Relaxed structures: In7AlAs5Sb3

In In7AlAs5Sb3, one Sb atom in 6 (site 1 of 3) was replaced by P or Ge. All runs used one cell of 32 atoms, in which the atoms and the lattice relaxed.

In7AlAs5Sb3 (Pm), relaxed in HISS:
{"group": "Pm", "cell": {"a": 7.571, "b": 4.373, "c": 14.471, "beta": 99.94}, "sites": [["Al", "1a", 0.7036, 0, 0.5704], ["As", "1a", 0.7528, 0, 0.743], ["As", "1a", 0.9871, 0, 0.5071], ["As", "1b", 0.2456, 0.5, 0.7482], ["As", "1b", 0.7573, 0.5, 0.253], ["As", "1b", 0.9946, 0.5, 0.9937], ["In", "1a", 0.1717, 0, 0.0542], ["In", "1a", 0.4371, 0, 0.7998], ["In", "1a", 0.9258, 0, 0.322], ["In", "1b", 0.1753, 0.5, 0.5642], ["In", "1b", 0.452, 0.5, 0.3129], ["In", "1b", 0.7024, 0.5, 0.0678], ["In", "1b", 0.9327, 0.5, 0.8085], ["Sb", "1a", 0.2436, 0, 0.2498], ["Sb", "1a", 0.502, 0, 0.996], ["Sb", "1b", 0.5163, 0.5, 0.5094]]}

P substituting for Sb (site 1 of 3) in In7AlAs5Sb3 (Pm), 1 in 6, relaxed in r2SCAN:
32
Lattice="0 -8.7399 0 -7.5848 -4.3699 -0.0064 2.5162 4.3699 -14.2675" pbc="T T T"
In -3.899 -6.559 -13.484
In -3.899 -2.181 -13.484
In 0.093 -4.37 -13.286
In 0.072 0 -13.272
Sb -3.824 -6.59 -10.669
As 0.047 -4.37 -10.65
Sb -3.824 -2.15 -10.669
As 0.005 0 -10.615
In -2.424 -4.37 -9.795
In 1.157 -2.176 -9.666
In 1.157 2.176 -9.666
In -2.415 0 -9.576
As 1.125 -6.553 -7.028
Sb -2.419 -4.37 -6.99
As 1.125 -2.187 -7.028
P -2.41 0 -6.962
In -5.038 -8.74 -6.261
In -5.156 -4.37 -6.256
Al -1.24 -6.696 -6.202
Al -1.24 -2.044 -6.202
As -1.242 -6.583 -3.733
As -1.242 -2.157 -3.733
As -5.071 -8.74 -3.626
As -5.097 -4.37 -3.616
In -3.761 -6.547 -2.875
In -3.761 -2.193 -2.875
In -0.042 -4.37 -2.803
In -0.033 0 -2.736
Sb -3.768 -6.558 -0.07
As -0.039 -4.37 -0.107
Sb -3.768 -2.182 -0.07
As -0.027 0 -0.092

P substituting for Sb (site 1 of 3) in In7AlAs5Sb3 (Pm), 1 in 6, relaxed in PBEsol:
32
Lattice="0 -8.7061 0 -7.555 -4.3531 -0.0063 2.5064 4.3531 -14.2013" pbc="T T T"
In -3.883 -6.532 -13.422
In -3.883 -2.174 -13.422
In 0.094 -4.353 -13.223
In 0.069 0 -13.21
Sb -3.809 -6.564 -10.62
As 0.049 -4.353 -10.598
Sb -3.809 -2.142 -10.62
As 0.005 0 -10.565
In -2.414 -4.353 -9.75
In 1.155 -2.167 -9.621
In 1.155 2.167 -9.621
In -2.407 0 -9.532
As 1.125 -6.526 -6.993
Sb -2.41 -4.353 -6.955
As 1.125 -2.181 -6.993
P -2.412 0 -6.933
In -5.015 -8.706 -6.231
Al -1.24 -6.674 -6.18
In -5.135 -4.353 -6.23
Al -1.24 -2.032 -6.18
As -1.236 -6.558 -3.713
As -1.236 -2.148 -3.713
As -5.05 -8.706 -3.604
As -5.078 -4.353 -3.598
In -3.745 -6.52 -2.863
In -3.745 -2.186 -2.863
In -0.042 -4.353 -2.791
In -0.034 0 -2.722
Sb -3.754 -6.534 -0.069
As -0.041 -4.353 -0.107
Sb -3.754 -2.172 -0.069
As -0.025 0 -0.089

P substituting for Sb (site 1 of 3) in In7AlAs5Sb3 (Pm), 1 in 6, relaxed in r2SCAN+rVV10:
32
Lattice="0 -8.705 0 -7.5467 -4.3525 -0.005 2.5061 4.3525 -14.1985" pbc="T T T"
In -3.878 -6.532 -13.421
In -3.878 -2.173 -13.421
In 0.095 -4.352 -13.218
In 0.07 0 -13.204
Sb -3.802 -6.563 -10.619
As 0.055 -4.352 -10.596
Sb -3.802 -2.142 -10.619
As 0.008 0 -10.561
In -2.409 -4.352 -9.753
In 1.155 -2.167 -9.618
In 1.155 2.167 -9.618
In -2.404 0 -9.531
As 1.122 -6.525 -6.991
Sb -2.405 -4.352 -6.958
As 1.122 -2.18 -6.991
P -2.401 0 -6.927
In -5.01 -8.705 -6.231
Al -1.235 -6.669 -6.173
In -5.128 -4.352 -6.227
Al -1.235 -2.036 -6.173
As -1.234 -6.557 -3.714
As -1.234 -2.148 -3.714
As -5.045 -8.705 -3.605
As -5.072 -4.352 -3.596
In -3.741 -6.52 -2.859
In -3.741 -2.185 -2.859
In -0.042 -4.352 -2.788
In -0.034 0 -2.721
Sb -3.748 -6.533 -0.068
As -0.042 -4.352 -0.108
Sb -3.748 -2.172 -0.068
As -0.027 0 -0.092

P substituting for Sb (site 1 of 3) in In7AlAs5Sb3 (Pm), 1 in 6, relaxed in HSE06:
32
Lattice="0 -8.7433 0 -7.5655 -4.3717 -0.0039 2.5146 4.3717 -14.2512" pbc="T T T"
In -3.884 -6.562 -13.463
In -3.884 -2.181 -13.463
In 0.091 -4.372 -13.274
In 0.067 0 -13.263
Sb -3.806 -6.591 -10.653
Sb -3.806 -2.153 -10.653
As 0.051 -4.372 -10.638
As 0.009 0 -10.604
In -2.419 -4.372 -9.788
In 1.158 -2.177 -9.664
In 1.158 2.177 -9.664
In -2.413 0 -9.571
As 1.13 -6.556 -7.025
Sb -2.409 -4.372 -6.987
As 1.13 -2.188 -7.025
P -2.407 0 -6.959
In -5.024 -8.743 -6.251
Al -1.237 -6.696 -6.196
In -5.137 -4.372 -6.249
Al -1.237 -2.047 -6.196
As -1.237 -6.585 -3.723
As -1.237 -2.158 -3.723
As -5.054 -8.743 -3.618
As -5.08 -4.372 -3.61
In -3.752 -6.548 -2.861
In -3.752 -2.195 -2.861
In -0.04 -4.372 -2.794
In -0.032 0 -2.728
Sb -3.758 -6.562 -0.063
As -0.037 -4.372 -0.101
Sb -3.758 -2.182 -0.063
As -0.025 0 -0.087

P substituting for Sb (site 1 of 3) in In7AlAs5Sb3 (Pm), 1 in 6, relaxed in HISS:
32
Lattice="0 -8.6806 0 -7.5194 -4.3403 -0.0041 2.4987 4.3403 -14.1716" pbc="T T T"
In -3.86 -6.515 -13.39
In -3.86 -2.165 -13.39
In 0.092 -4.34 -13.2
In 0.072 0 -13.184
Sb -3.786 -6.541 -10.597
As 0.051 -4.34 -10.581
Sb -3.786 -2.139 -10.597
As 0.005 0 -10.543
In -2.401 -4.34 -9.733
In 1.151 -2.161 -9.609
In 1.151 2.161 -9.609
In -2.4 0 -9.518
As 1.126 -6.508 -6.988
Sb -2.4 -4.34 -6.951
As 1.126 -2.172 -6.988
P -2.399 0 -6.924
In -4.993 -8.681 -6.218
Al -1.23 -6.648 -6.159
In -5.108 -4.34 -6.211
Al -1.23 -2.033 -6.159
As -1.231 -6.537 -3.696
As -1.231 -2.143 -3.696
As -5.026 -8.681 -3.601
As -5.05 -4.34 -3.59
In -3.731 -6.504 -2.846
In -0.038 -4.34 -2.776
In -3.731 -2.177 -2.846
In -0.03 0 -2.713
Sb -3.734 -6.513 -0.064
As -0.036 -4.34 -0.101
Sb -3.734 -2.168 -0.064
As -0.025 0 -0.088

Ge substituting for Sb (site 1 of 3) in In7AlAs5Sb3 (Pm), 1 in 6, relaxed in r2SCAN:
32
Lattice="0 -8.6863 0 -7.6196 -4.3431 -0.0248 2.4932 4.3431 -14.3553" pbc="T T T"
In -3.955 -6.519 -13.584
In -3.955 -2.168 -13.584
In 0.057 -4.343 -13.364
In 0.056 0 -13.361
Sb -3.882 -6.566 -10.778
Sb -3.882 -2.121 -10.778
As 0.012 -4.343 -10.723
As -0.024 0 -10.721
In -2.462 -4.343 -9.837
In 1.132 -2.154 -9.702
In 1.132 2.154 -9.702
In -2.423 0 -9.595
As 1.116 -6.484 -7.064
As 1.116 -2.202 -7.064
Sb -2.463 -4.343 -7.038
Ge -2.433 0 -6.991
In -5.016 -8.686 -6.347
In -5.217 -4.343 -6.314
Al -1.225 -6.62 -6.222
Al -1.225 -2.066 -6.222
As -5.137 -8.686 -3.684
As -1.253 -6.516 -3.743
As -5.136 -4.343 -3.662
As -1.253 -2.17 -3.743
In -3.791 -6.524 -2.925
In -3.791 -2.162 -2.925
In -0.036 -4.343 -2.784
In -0.047 0 -2.772
As -0.043 -8.686 -0.11
Sb -3.795 -6.514 -0.102
As -0.04 -4.343 -0.106
Sb -3.795 -2.172 -0.102

Ge substituting for Sb (site 1 of 3) in In7AlAs5Sb3 (Pm), 1 in 6, relaxed in PBEsol:
32
Lattice="0 -8.6441 0 -7.5984 -4.3221 -0.0275 2.4809 4.3221 -14.2975" pbc="T T T"
In -3.946 -6.488 -13.53
In -3.946 -2.156 -13.53
In 0.054 -4.322 -13.308
In 0.054 0 -13.308
Sb -3.875 -6.539 -10.737
As 0.007 -4.322 -10.678
Sb -3.875 -2.106 -10.737
As -0.029 0 -10.679
In -2.462 -4.322 -9.799
In 1.128 -2.143 -9.664
In 1.128 2.143 -9.664
In -2.417 0 -9.558
As 1.116 -6.449 -7.035
Sb -2.464 -4.322 -7.01
As 1.116 -2.195 -7.035
Ge -2.438 0 -6.96
In -5.008 -8.644 -6.323
In -5.205 -4.322 -6.291
Al -1.225 -6.587 -6.203
Al -1.225 -2.057 -6.203
As -5.127 -8.644 -3.67
As -1.251 -6.482 -3.726
As -1.251 -2.162 -3.726
As -5.125 -4.322 -3.648
In -3.78 -6.492 -2.921
In -3.78 -2.152 -2.921
In -0.037 -4.322 -2.768
In -0.049 0 -2.762
As -0.044 -8.644 -0.11
Sb -3.785 -6.482 -0.107
As -0.038 -4.322 -0.103
Sb -3.785 -2.162 -0.107

Ge substituting for Sb (site 1 of 3) in In7AlAs5Sb3 (Pm), 1 in 6, relaxed in r2SCAN+rVV10:
32
Lattice="0 -8.6391 0 -7.5867 -4.3196 -0.0261 2.4798 4.3196 -14.2995" pbc="T T T"
In -3.939 -6.484 -13.534
In -3.939 -2.155 -13.534
In 0.055 -4.32 -13.308
In 0.053 0 -13.307
Sb -3.867 -6.533 -10.741
As 0.013 -4.32 -10.681
Sb -3.867 -2.106 -10.741
As -0.024 0 -10.681
In -2.453 -4.32 -9.8
In 1.128 -2.142 -9.662
In 1.128 2.142 -9.662
In -2.411 0 -9.554
As 1.11 -6.446 -7.036
Sb -2.457 -4.32 -7.012
As 1.11 -2.193 -7.036
Ge -2.427 0 -6.961
In -4.996 -8.639 -6.325
In -5.196 -4.32 -6.292
Al -1.222 -6.584 -6.197
Al -1.222 -2.055 -6.197
As -5.119 -8.639 -3.672
As -1.248 -6.479 -3.728
As -1.248 -2.16 -3.728
As -5.117 -4.32 -3.649
In -3.774 -6.489 -2.918
In -3.774 -2.15 -2.918
In -0.038 -4.32 -2.768
In -0.049 0 -2.76
As -0.044 -8.639 -0.112
Sb -3.778 -6.479 -0.107
As -0.04 -4.32 -0.106
Sb -3.778 -2.16 -0.107

Ge substituting for Sb (site 1 of 3) in In7AlAs5Sb3 (Pm), 1 in 6, relaxed in HSE06:
32
Lattice="0 -8.7052 0 -7.5957 -4.3526 -0.0152 2.5035 4.3526 -14.3664" pbc="T T T"
In -3.922 -6.533 -13.581
In -3.922 -2.172 -13.581
In 0.074 -4.353 -13.374
In 0.073 0 -13.371
Sb -3.857 -6.577 -10.78
Sb -3.857 -2.129 -10.78
As 0.022 -4.353 -10.733
As -0.012 0 -10.732
In -2.45 -4.353 -9.84
In 1.138 -2.16 -9.712
In 1.138 2.16 -9.712
In -2.412 0 -9.61
As 1.125 -6.501 -7.074
As 1.125 -2.204 -7.074
Sb -2.441 -4.353 -7.042
Ge -2.417 0 -7.002
In -5.001 -8.705 -6.34
In -5.189 -4.353 -6.31
Al -1.219 -6.631 -6.222
Al -1.219 -2.074 -6.222
As -5.114 -8.705 -3.678
As -1.242 -6.529 -3.738
As -5.112 -4.353 -3.658
As -1.242 -2.176 -3.738
In -3.777 -6.538 -2.916
In -3.777 -2.167 -2.916
In -0.033 -4.353 -2.78
In -0.042 0 -2.772
Sb -3.78 -6.528 -0.097
As -0.034 -4.353 -0.104
Sb -3.78 -2.177 -0.097
As -0.037 0 -0.108
